Relaxed structures from a DFT study of Hf on Ga's site in Ga2O3 (C2/m); octahedral Ga site

They can include metastable forms, forms that only their symmetry keeps from distorting, and reference structures, such as a clean host or a free molecule. Many lattices were held, and may come from another functional.

A supercell with the defect (35 Ga, 1 Hf and 54 O atoms, charge +1), relaxed in r2SCAN:
90
Lattice="0 9.1397 0 7.5287 4.5699 -5.651 -10.8849 0 -5.6579" pbc="T T T"
O -3.671 6.111 -9.93
O -3.65 9.139 -9.926
O -3.671 12.168 -9.931
Ga -2.732 4.569 -9.637
Ga -2.652 7.618 -9.643
Ga -2.653 10.66 -9.643
O -5.922 4.571 -9.103
O -5.939 7.62 -9.105
O 0.225 9.141 -9.091
O -5.938 10.661 -9.105
O 0.225 6.161 -9.037
O 0.224 12.12 -9.036
O -2.166 4.57 -7.882
O -2.183 7.615 -7.866
O -2.183 10.664 -7.866
Ga -5.428 7.608 -7.35
Ga -5.444 4.571 -7.333
Ga 0.693 9.141 -7.311
Ga -5.427 10.673 -7.35
Ga 0.709 6.121 -7.241
Ga 0.709 12.161 -7.241
O 1.691 4.571 -7.086
O -4.445 3.054 -7.033
O -4.446 6.088 -7.033
O 1.705 7.633 -7.015
O -4.46 9.14 -7.01
O 1.705 10.649 -7.015
Ga -8.711 1.544 -6.738
Ga -2.533 3.05 -6.709
Ga -8.69 4.57 -6.712
Ga 3.606 4.57 -6.691
Ga -2.533 6.09 -6.709
Ga -8.711 7.596 -6.738
Ga 3.61 7.627 -6.689
Ga -2.532 9.14 -6.71
Ga 3.61 10.652 -6.689
O -6.781 1.543 -6.035
O -0.651 3.049 -5.993
O -6.781 4.57 -6.014
O 5.49 4.57 -5.999
O -0.65 6.09 -5.992
O -6.781 7.598 -6.034
O 5.487 7.622 -5.999
O -0.642 9.14 -6.01
O 5.487 10.658 -5.999
O -8.832 3.037 -5.298
O -2.711 4.57 -5.306
O -8.832 6.103 -5.299
O 3.42 6.088 -5.299
O -2.688 7.61 -5.313
O -8.902 9.14 -5.297
O 3.433 9.14 -5.292
O -2.688 10.669 -5.313
O 3.42 12.192 -5.299
Ga -6.941 3.095 -4.62
Ga -0.832 4.57 -4.588
Ga -6.941 6.046 -4.621
Ga 5.306 6.097 -4.608
Ga -0.808 7.62 -4.6
Hf -6.933 9.14 -4.552
Ga 5.324 9.14 -4.605
Ga -0.808 10.66 -4.6
Ga 5.305 12.184 -4.608
O -5.034 3.032 -4.272
O 1.088 4.569 -4.295
O -5.034 6.106 -4.272
O 1.097 7.617 -4.264
O 1.097 10.662 -4.265
O -4.939 9.139 -4.248
Ga -3.958 1.557 -3.966
Ga 2.088 3.051 -3.988
Ga -4.043 4.569 -3.988
Ga 2.088 6.088 -3.988
Ga -3.957 7.581 -3.966
Ga 2.1 9.139 -3.983
O -1.192 3.043 -3.442
O -1.192 6.098 -3.442
O -1.192 9.14 -3.447
O -3.553 1.529 -2.188
O 2.56 3.057 -2.211
O -3.565 4.569 -2.213
O 2.561 6.083 -2.211
O -3.553 7.61 -2.188
O 2.553 9.14 -2.192
Ga -0.718 3.051 -1.666
Ga -0.718 6.09 -1.666
Ga -0.717 9.141 -1.669
O 0.278 1.528 -1.381
O 0.289 4.571 -1.377
O 0.278 7.614 -1.381

A supercell with the defect (63 Ga, 1 Hf and 96 O atoms, charge +1), relaxed in r2SCAN:
160
Lattice="0 -12.1863 0 10.8849 0 5.6579 -2.7817 -6.0931 11.3065" pbc="T T T"
O -0.311 -10.644 1.373
O -0.287 -7.615 1.377
O -0.287 -4.57 1.377
O -0.311 -1.542 1.372
Ga 0.624 -12.186 1.675
Ga 0.706 -9.136 1.669
Ga 0.707 -6.093 1.669
Ga 0.706 -3.05 1.669
O 3.577 -7.601 2.215
O 3.577 -4.586 2.215
O 3.588 -10.592 2.269
O 3.588 -1.595 2.269
O 1.191 -12.186 3.429
O 1.181 -9.144 3.444
O 1.181 -6.092 3.445
O 1.181 -3.041 3.444
Ga 4.047 -7.606 3.994
Ga 4.047 -4.58 3.993
Ga 4.061 -10.632 4.068
Ga 4.061 -1.554 4.069
O 5.041 -12.186 4.225
O 5.058 -9.119 4.292
O 5.051 -6.093 4.282
O 5.058 -3.068 4.292
Ga 0.812 -13.707 4.603
Ga 6.96 -12.186 4.625
Ga 0.812 -10.664 4.603
Ga 6.966 -9.125 4.624
Ga 0.82 -7.617 4.602
Ga 6.963 -6.093 4.612
Ga 0.819 -4.568 4.602
Ga 6.965 -3.061 4.625
O 2.699 -13.708 5.317
O 8.844 -12.186 5.307
O 2.7 -10.664 5.317
O 8.844 -9.134 5.308
O 2.709 -7.618 5.297
O 8.849 -6.093 5.305
O 2.709 -4.567 5.297
O 8.844 -3.052 5.308
O 0.647 -12.186 6.005
O 6.775 -10.666 6.015
O 0.65 -9.142 6.006
O 6.79 -7.612 6.015
O 0.654 -6.093 6.007
O 6.79 -4.574 6.016
O 0.65 -3.044 6.006
O 6.775 -1.52 6.015
Ga 2.525 -12.187 6.722
Ga 8.663 -10.657 6.708
Ga 2.531 -9.139 6.708
Ga 8.683 -7.613 6.711
Ga 2.542 -6.093 6.688
Ga 8.683 -4.573 6.711
Ga 2.532 -3.048 6.708
Ga 8.663 -1.53 6.708
O -1.688 -13.71 7.029
O 4.447 -12.186 7.015
O -1.688 -10.664 7.029
O 4.445 -9.141 7.037
O -1.675 -7.614 7.041
O 4.447 -6.093 7.04
O -1.675 -4.573 7.041
O 4.446 -3.045 7.037
Ga -0.688 -15.228 7.311
Ga 5.443 -13.708 7.333
Ga -0.694 -12.187 7.315
Ga 5.443 -10.664 7.332
Ga -0.688 -9.146 7.311
Ga 5.449 -7.617 7.318
Ga -0.673 -6.094 7.323
Ga 5.449 -4.569 7.318
O 2.175 -13.713 7.871
O 8.326 -12.186 7.864
O 2.175 -10.66 7.871
O 8.313 -9.135 7.867
O 2.173 -7.612 7.857
O 8.328 -6.093 7.868
O 2.173 -4.574 7.857
O 8.313 -3.051 7.867
O -0.221 -15.223 9.093
O 5.923 -13.705 9.103
O -0.216 -12.187 9.093
O 5.923 -10.667 9.103
O -0.221 -9.15 9.092
O 5.912 -7.616 9.097
O -0.227 -6.093 9.116
O 5.912 -4.57 9.097
Ga 2.663 -13.708 9.641
Ga 8.783 -12.186 9.645
Ga 2.663 -10.664 9.641
Ga 8.799 -9.141 9.639
Ga 2.678 -7.625 9.615
Ga 8.806 -6.093 9.642
Ga 2.678 -4.56 9.614
Ga 8.799 -3.044 9.639
O 3.658 -15.228 9.938
O 9.793 -13.704 9.924
O 3.656 -12.186 9.929
O 9.793 -10.668 9.924
O 3.658 -9.144 9.938
O 9.796 -7.619 9.934
O 9.796 -4.566 9.934
O 3.643 -6.093 9.958
Ga -0.607 -16.733 10.228
Ga -0.582 -13.702 10.25
Ga -0.583 -10.672 10.249
Ga -0.607 -7.641 10.227
Ga 5.577 -15.229 10.257
Ga 5.566 -12.186 10.269
Ga 5.577 -9.143 10.257
Ga 5.576 -6.093 10.252
O 1.325 -16.739 10.929
O 1.325 -7.634 10.929
O 7.466 -6.093 10.949
O 7.465 -15.23 10.952
O 1.32 -13.705 10.951
O 7.453 -12.186 10.957
O 1.32 -10.668 10.95
O 7.465 -9.142 10.952
O -0.726 -15.246 11.667
O 5.396 -13.711 11.665
O -0.739 -12.186 11.658
O 5.396 -10.662 11.665
O -0.726 -9.126 11.667
O 5.419 -7.622 11.652
O -0.797 -6.093 11.67
O 5.419 -4.564 11.652
Ga 1.164 -15.167 12.344
Ga 1.164 -9.206 12.343
Ga 7.309 -7.616 12.346
Ga 7.309 -4.571 12.346
Ga 7.286 -13.71 12.358
Ga 1.151 -12.187 12.353
Ga 7.286 -10.664 12.358
Hf 1.173 -6.094 12.412
O 3.072 -15.244 12.696
O 3.063 -12.186 12.683
O 3.072 -9.129 12.696
O 3.168 -6.093 12.718
Ga 4.149 -16.72 12.999
Ga 4.065 -13.705 12.98
Ga 4.065 -10.668 12.979
Ga 4.149 -7.653 12.999
O 6.92 -15.239 13.512
O 6.929 -12.187 13.519
O 6.92 -9.135 13.512
O 6.92 -6.094 13.508
O 4.545 -16.749 14.779
O 4.537 -13.707 14.755
O 4.537 -10.665 14.755
O 4.545 -7.623 14.78
Ga 7.385 -15.228 15.291
Ga 7.398 -12.187 15.297
Ga 7.385 -9.146 15.291
Ga 7.384 -6.094 15.288
O 8.38 -16.754 15.58
O 8.395 -13.713 15.585
O 8.395 -10.661 15.585
O 8.38 -7.62 15.58

A supercell with the defect (35 Ga, 1 Hf and 54 O atoms, charge +1), relaxed in HSE06:
90
Lattice="0 9.1259 0 7.529 4.563 -5.6313 -10.8985 0 -5.6559" pbc="T T T"
O -3.677 6.101 -9.917
O -3.655 9.126 -9.913
O -3.677 12.151 -9.918
Ga -2.747 4.563 -9.62
Ga -2.668 7.607 -9.629
Ga -2.668 10.645 -9.629
O -5.911 4.563 -9.084
O -5.926 7.608 -9.088
O 0.239 9.126 -9.065
O -5.926 10.645 -9.088
O 0.235 6.147 -9.016
O 0.235 12.105 -9.016
O -2.193 4.563 -7.869
O -2.21 7.604 -7.855
O -2.21 10.648 -7.855
Ga -5.444 4.563 -7.317
Ga -5.425 7.596 -7.338
Ga 0.7 9.126 -7.289
Ga -5.425 10.657 -7.338
Ga 0.712 6.109 -7.224
Ga 0.712 12.144 -7.223
O 1.686 4.564 -7.057
O -4.454 3.049 -7.018
O -4.454 6.079 -7.018
O 1.7 7.619 -6.994
O -4.468 9.126 -6.996
O 1.7 10.634 -6.994
Ga -8.725 1.543 -6.739
Ga -2.538 3.045 -6.699
Ga -8.703 4.563 -6.71
Ga 3.606 4.563 -6.677
Ga -2.538 6.081 -6.698
Ga -8.725 7.583 -6.739
Ga 3.608 7.615 -6.675
Ga -2.536 9.126 -6.7
Ga 3.609 10.637 -6.675
O -6.789 1.539 -6.039
O -0.655 3.044 -5.99
O -6.791 4.563 -6.015
O 5.489 4.563 -5.991
O -0.654 6.081 -5.989
O -6.789 7.587 -6.039
O 5.486 7.611 -5.991
O -0.647 9.126 -6.006
O 5.486 10.642 -5.991
O -8.839 3.031 -5.288
O -2.713 4.563 -5.288
O -8.839 6.094 -5.288
O 3.425 6.078 -5.275
O -2.69 7.599 -5.293
O -8.911 9.126 -5.286
O 3.435 9.126 -5.269
O -2.69 10.652 -5.292
O 3.425 12.174 -5.275
Ga -6.948 3.092 -4.613
Ga -0.832 4.563 -4.576
Ga -6.948 6.034 -4.613
Ga 5.31 6.087 -4.59
Ga -0.808 7.608 -4.588
Hf -6.943 9.126 -4.563
Ga 5.328 9.126 -4.589
Ga -0.809 10.644 -4.588
Ga 5.31 12.165 -4.59
O -5.038 3.029 -4.273
O 1.09 4.562 -4.287
O -5.038 6.096 -4.273
O 1.1 7.605 -4.259
O 1.1 10.646 -4.259
O -4.948 9.125 -4.248
Ga -3.973 1.553 -3.966
Ga 2.082 3.047 -3.984
Ga -4.054 4.562 -3.988
Ga 2.082 6.078 -3.984
Ga -3.973 7.572 -3.966
Ga 2.093 9.125 -3.979
O -1.171 3.039 -3.432
O -1.172 6.087 -3.432
O -1.17 9.126 -3.436
O -3.575 1.527 -2.193
O 2.543 3.052 -2.21
O -3.588 4.563 -2.217
O 2.543 6.073 -2.21
O -3.575 7.598 -2.193
O 2.535 9.126 -2.19
Ga -0.71 3.047 -1.66
Ga -0.71 6.08 -1.66
Ga -0.708 9.126 -1.663
O 0.277 1.526 -1.374
O 0.288 4.563 -1.369
O 0.277 7.601 -1.374

A supercell with the defect (35 Ga, 1 Hf and 54 O atoms, charge +1), relaxed in PBEsol:
90
Lattice="0 9.148 0 7.5225 4.574 -5.6366 -10.8866 0 -5.6577" pbc="T T T"
O -3.674 6.116 -9.918
O -3.652 9.147 -9.914
O -3.674 12.179 -9.918
Ga -2.739 4.574 -9.624
Ga -2.659 7.625 -9.63
Ga -2.659 10.67 -9.631
O -5.931 4.575 -9.094
O -5.949 7.627 -9.096
O 0.214 9.149 -9.078
O -5.948 10.671 -9.096
O 0.213 6.167 -9.021
O 0.214 12.13 -9.02
O -2.161 4.574 -7.873
O -2.178 7.621 -7.857
O -2.178 10.673 -7.857
Ga -5.441 4.575 -7.328
Ga -5.426 7.616 -7.345
Ga 0.694 9.149 -7.302
Ga -5.425 10.682 -7.344
Ga 0.709 6.126 -7.229
Ga 0.71 12.171 -7.228
O 1.689 4.575 -7.082
O -4.448 3.056 -7.027
O -4.448 6.094 -7.027
O 1.702 7.639 -7.006
O -4.46 9.149 -7.006
O 1.702 10.658 -7.005
Ga -8.71 1.543 -6.739
Ga -2.534 3.052 -6.706
Ga -8.69 4.573 -6.714
Ga 3.604 4.573 -6.682
Ga -2.534 6.095 -6.705
Ga -8.71 7.603 -6.739
Ga 3.608 7.633 -6.681
Ga -2.532 9.147 -6.706
Ga 3.609 10.661 -6.681
O -6.779 1.538 -6.031
O -0.652 3.052 -5.983
O -6.78 4.574 -6.012
O 5.488 4.574 -5.986
O -0.651 6.094 -5.982
O -6.779 7.609 -6.03
O 5.485 7.628 -5.986
O -0.643 9.148 -6.001
O 5.485 10.667 -5.986
O -8.831 3.038 -5.299
O -2.713 4.574 -5.302
O -8.831 6.11 -5.299
O 3.417 6.093 -5.29
O -2.689 7.617 -5.308
O -8.903 9.148 -5.297
O 3.43 9.148 -5.283
O -2.69 10.678 -5.308
O 3.417 12.204 -5.29
Ga -6.94 3.097 -4.616
Ga -0.834 4.575 -4.576
Ga -6.94 6.051 -4.617
Ga 5.303 6.103 -4.593
Ga -0.809 7.627 -4.59
Ga 5.322 9.149 -4.591
Ga -0.809 10.67 -4.59
Ga 5.303 12.195 -4.593
Hf -6.936 9.148 -4.546
O -5.033 3.035 -4.269
O 1.088 4.573 -4.29
O -5.033 6.111 -4.269
O 1.097 7.623 -4.257
O 1.097 10.671 -4.257
O -4.94 9.147 -4.249
Ga -3.961 1.557 -3.964
Ga 2.084 3.054 -3.981
Ga -4.046 4.573 -3.986
Ga 2.084 6.093 -3.981
Ga -3.961 7.589 -3.964
Ga 2.096 9.147 -3.977
O -1.199 3.046 -3.437
O -1.2 6.104 -3.437
O -1.198 9.149 -3.442
O -3.544 1.529 -2.189
O 2.568 3.058 -2.208
O -3.556 4.573 -2.215
O 2.568 6.088 -2.208
O -3.544 7.616 -2.189
O 2.56 9.147 -2.189
Ga -0.713 3.054 -1.665
Ga -0.713 6.095 -1.665
Ga -0.711 9.149 -1.668
O 0.279 1.529 -1.381
O 0.29 4.575 -1.377
O 0.279 7.621 -1.38
